Relaxed structures: CaRh2

One point defect at a time was put into CaRh2: Ca vacancy; Rh vacancy; N interstitial. The perfect cell has 24 atoms. Its lattice was held, and the atoms relaxed.

A neutral Ca vacancy in CaRh2 (Fd-3m), 24-atom cell, relaxed in r2SCAN (VASP):
{"group": "P-43m", "cell": {"a": 7.514}, "sites": [["Ca", "3c", 0, 0.5, 0.5], ["Ca", "4e", 0.2224, 0.2224, 0.2224], ["Rh", "4e", 0.3758, 0.3758, 0.6242], ["Rh", "12i", 0.1305, 0.1305, 0.6159]]}

A neutral Ca vacancy in CaRh2 (Fd-3m), 24-atom cell, relaxed in PBEsol (VASP):
{"group": "P-43m", "cell": {"a": 7.453}, "sites": [["Ca", "3c", 0, 0.5, 0.5], ["Ca", "4e", 0.2251, 0.2251, 0.2251], ["Rh", "4e", 0.3758, 0.3758, 0.6242], ["Rh", "12i", 0.1298, 0.1298, 0.617]]}

A neutral Rh vacancy in CaRh2 (Fd-3m), 24-atom cell, relaxed in PBEsol (VASP):
{"group": "R-3m", "cell": {"a": 10.541, "c": 12.91}, "sites": [["Ca", "6c", 0, 0, 0.1234], ["Ca", "18h", 0.0023, 0.5012, 0.1249], ["Rh", "9d", 0, 0.5, 0.5], ["Rh", "18f", 0, 0.2493, 0], ["Rh", "18h", 0.0817, 0.1635, 0.672]]}

A neutral N interstitial in CaRh2 (Fd-3m), 24-atom cell, relaxed in r2SCAN (VASP):
{"group": "R3m", "cell": {"a": 10.627, "c": 13.015}, "sites": [["Ca", "3a", 0, 0, 0.2239], ["Ca", "3a", 0, 0, 0.993], ["Ca", "9b", 0.0012, 0.5006, 0.254], ["Ca", "9b", 0.0098, 0.5049, 0.0042], ["N", "3a", 0, 0, 0.3947], ["Rh", "3a", 0, 0, 0.6325], ["Rh", "9b", 0.0071, 0.5036, 0.6254], ["Rh", "9b", 0.0837, 0.1674, 0.7928], ["Rh", "9b", 0.1792, 0.0896, 0.4667], ["Rh", "18c", 0.0824, 0.414, 0.7923]]}

A neutral N interstitial in CaRh2 (Fd-3m), 24-atom cell, relaxed in PBEsol (VASP):
{"group": "R3m", "cell": {"a": 10.541, "c": 12.91}, "sites": [["Ca", "3a", 0, 0, 0.224], ["Ca", "3a", 0, 0, 0.9933], ["Ca", "9b", 0.0007, 0.5004, 0.2538], ["Ca", "9b", 0.0095, 0.5047, 0.0042], ["N", "3a", 0, 0, 0.3945], ["Rh", "3a", 0, 0, 0.6319], ["Rh", "9b", 0.0069, 0.5034, 0.6254], ["Rh", "9b", 0.0837, 0.1673, 0.7927], ["Rh", "9b", 0.1791, 0.0896, 0.4669], ["Rh", "18c", 0.0823, 0.414, 0.7922]]}
